Relaxed structures: ZrTiGeS6

In ZrTiGeS6, every Ti atom was replaced by Nb, Mo, Hf or W. Each began in the structure of ZrTiGeS6, and the atoms and the lattice relaxed within its symmetry.

ZrTiGeS6 (P3m1), relaxed in r2SCAN+rVV10 (our DFT code):
{"group": "P3m1", "cell": {"a": 3.504, "c": 17.403}, "sites": [["Ge", "1a", 0, 0, 0.3304], ["S", "1b", "1/3", "2/3", 0.0807], ["S", "1b", "1/3", "2/3", 0.4084], ["S", "1b", "1/3", "2/3", 0.7549], ["S", "1c", "2/3", "1/3", 0.2523], ["S", "1c", "2/3", "1/3", 0.5802], ["S", "1c", "2/3", "1/3", 0.9235], ["Ti", "1a", 0, 0, 0.0021], ["Zr", "1a", 0, 0, 0.6675]]}

ZrTiGeS6 (P3m1), relaxed in LDA (GPAW):
{"group": "P3m1", "cell": {"a": 3.435, "c": 16.46}, "sites": [["Ge", "1a", 0, 0, 0.3296], ["S", "1b", "1/3", "2/3", 0.0862], ["S", "1b", "1/3", "2/3", 0.4128], ["S", "1b", "1/3", "2/3", 0.7602], ["S", "1c", "2/3", "1/3", 0.2464], ["S", "1c", "2/3", "1/3", 0.5749], ["S", "1c", "2/3", "1/3", 0.9195], ["Ti", "1a", 0, 0, 0.0029], ["Zr", "1a", 0, 0, 0.6675]]}

ZrNbGeS6 (P3m1), relaxed in rVV10 (our DFT code):
{"group": "P3m1", "cell": {"a": 3.539, "c": 17.412}, "sites": [["Ge", "1a", 0, 0, 0.3307], ["Nb", "1a", 0, 0, 0.0034], ["S", "1b", "1/3", "2/3", 0.089], ["S", "1b", "1/3", "2/3", 0.411], ["S", "1b", "1/3", "2/3", 0.7543], ["S", "1c", "2/3", "1/3", 0.2501], ["S", "1c", "2/3", "1/3", 0.5779], ["S", "1c", "2/3", "1/3", 0.9177], ["Zr", "1a", 0, 0, 0.6659]]}

ZrNbGeS6 (P3m1), relaxed in LDA (GPAW):
{"group": "P3m1", "cell": {"a": 3.42, "c": 16.669}, "sites": [["Ge", "1a", 0, 0, 0.3304], ["Nb", "1a", 0, 0, 0.0036], ["S", "1b", "1/3", "2/3", 0.0925], ["S", "1b", "1/3", "2/3", 0.4128], ["S", "1b", "1/3", "2/3", 0.7582], ["S", "1c", "2/3", "1/3", 0.2476], ["S", "1c", "2/3", "1/3", 0.5743], ["S", "1c", "2/3", "1/3", 0.9147], ["Zr", "1a", 0, 0, 0.666]]}

ZrMoGeS6 (P3m1), unstable to distortion according to a learned potential, relaxed in rVV10 (our DFT code):
{"group": "P3m1", "cell": {"a": 3.504, "c": 17.302}, "sites": [["Ge", "1a", 0, 0, 0.329], ["Mo", "1a", 0, 0, 0.0032], ["S", "1b", "1/3", "2/3", 0.0871], ["S", "1b", "1/3", "2/3", 0.4102], ["S", "1b", "1/3", "2/3", 0.7577], ["S", "1c", "2/3", "1/3", 0.2475], ["S", "1c", "2/3", "1/3", 0.5783], ["S", "1c", "2/3", "1/3", 0.9192], ["Zr", "1a", 0, 0, 0.6678]]}

ZrMoGeS6 (P3m1), unstable to distortion according to a learned potential, relaxed in LDA (GPAW):
{"group": "P3m1", "cell": {"a": 3.382, "c": 16.507}, "sites": [["Ge", "1a", 0, 0, 0.3286], ["Mo", "1a", 0, 0, 0.0031], ["S", "1b", "1/3", "2/3", 0.0904], ["S", "1b", "1/3", "2/3", 0.4123], ["S", "1b", "1/3", "2/3", 0.7627], ["S", "1c", "2/3", "1/3", 0.2443], ["S", "1c", "2/3", "1/3", 0.5745], ["S", "1c", "2/3", "1/3", 0.9157], ["Zr", "1a", 0, 0, 0.6682]]}

ZrHfGeS6 (P3m1), relaxed in rVV10 (our DFT code):
{"group": "P3m1", "cell": {"a": 3.623, "c": 17.415}, "sites": [["Ge", "1a", 0, 0, 0.3335], ["Hf", "1a", 0, 0, 0.0022], ["S", "1b", "1/3", "2/3", 0.087], ["S", "1b", "1/3", "2/3", 0.4127], ["S", "1b", "1/3", "2/3", 0.7501], ["S", "1c", "2/3", "1/3", 0.2544], ["S", "1c", "2/3", "1/3", 0.5783], ["S", "1c", "2/3", "1/3", 0.9176], ["Zr", "1a", 0, 0, 0.6642]]}

ZrHfGeS6 (P3m1), relaxed in LDA (GPAW):
{"group": "P3m1", "cell": {"a": 3.509, "c": 16.75}, "sites": [["Ge", "1a", 0, 0, 0.334], ["Hf", "1a", 0, 0, 0.0024], ["S", "1b", "1/3", "2/3", 0.0901], ["S", "1b", "1/3", "2/3", 0.4145], ["S", "1b", "1/3", "2/3", 0.7526], ["S", "1c", "2/3", "1/3", 0.2534], ["S", "1c", "2/3", "1/3", 0.5747], ["S", "1c", "2/3", "1/3", 0.9146], ["Zr", "1a", 0, 0, 0.6637]]}

ZrWGeS6 (P3m1), unstable to distortion according to a learned potential, relaxed in rVV10 (our DFT code) (doubtful: two programs disagree under rVV10):
{"group": "P3m1", "cell": {"a": 3.501, "c": 17.375}, "sites": [["Ge", "1a", 0, 0, 0.3301], ["S", "1b", "1/3", "2/3", 0.0858], ["S", "1b", "1/3", "2/3", 0.4109], ["S", "1b", "1/3", "2/3", 0.7571], ["S", "1c", "2/3", "1/3", 0.2488], ["S", "1c", "2/3", "1/3", 0.5783], ["S", "1c", "2/3", "1/3", 0.9192], ["W", "1a", 0, 0, 0.0025], ["Zr", "1a", 0, 0, 0.6674]]}

ZrWGeS6 (P3m1), unstable to distortion according to a learned potential, relaxed in LDA (GPAW):
{"group": "P3m1", "cell": {"a": 3.382, "c": 16.634}, "sites": [["Ge", "1a", 0, 0, 0.3305], ["S", "1b", "1/3", "2/3", 0.0886], ["S", "1b", "1/3", "2/3", 0.4134], ["S", "1b", "1/3", "2/3", 0.7614], ["S", "1c", "2/3", "1/3", 0.2467], ["S", "1c", "2/3", "1/3", 0.5746], ["S", "1c", "2/3", "1/3", 0.9153], ["W", "1a", 0, 0, 0.0019], ["Zr", "1a", 0, 0, 0.6675]]}

ZrHfGeS6 (P3m1), held on the lattice of ZrTiGeS6, relaxed in r2SCAN+rVV10 (our DFT code):
{"group": "P3m1", "cell": {"a": 3.505, "c": 17.397}, "sites": [["Ge", "1a", 0, 0, 0.3334], ["Hf", "1a", 0, 0, 0.0022], ["S", "1b", "1/3", "2/3", 0.0878], ["S", "1b", "1/3", "2/3", 0.4113], ["S", "1b", "1/3", "2/3", 0.7516], ["S", "1c", "2/3", "1/3", 0.2555], ["S", "1c", "2/3", "1/3", 0.5772], ["S", "1c", "2/3", "1/3", 0.9166], ["Zr", "1a", 0, 0, 0.6644]]}

ZrHfGeS6 (P3m1), held on the lattice of ZrTiGeS6, relaxed in rVV10 (our DFT code):
{"group": "P3m1", "cell": {"a": 3.553, "c": 17.253}, "sites": [["Ge", "1a", 0, 0, 0.3335], ["Hf", "1a", 0, 0, 0.0023], ["S", "1b", "1/3", "2/3", 0.0894], ["S", "1b", "1/3", "2/3", 0.414], ["S", "1b", "1/3", "2/3", 0.7525], ["S", "1c", "2/3", "1/3", 0.2529], ["S", "1c", "2/3", "1/3", 0.5758], ["S", "1c", "2/3", "1/3", 0.9153], ["Zr", "1a", 0, 0, 0.6642]]}

ZrHfGeS6 (P3m1), held on the lattice of ZrTiGeS6, relaxed in LDA (GPAW):
{"group": "P3m1", "cell": {"a": 3.436, "c": 16.453}, "sites": [["Ge", "1a", 0, 0, 0.3339], ["Hf", "1a", 0, 0, 0.0025], ["S", "1b", "1/3", "2/3", 0.0936], ["S", "1b", "1/3", "2/3", 0.4167], ["S", "1b", "1/3", "2/3", 0.756], ["S", "1c", "2/3", "1/3", 0.251], ["S", "1c", "2/3", "1/3", 0.5712], ["S", "1c", "2/3", "1/3", 0.9114], ["Zr", "1a", 0, 0, 0.6636]]}
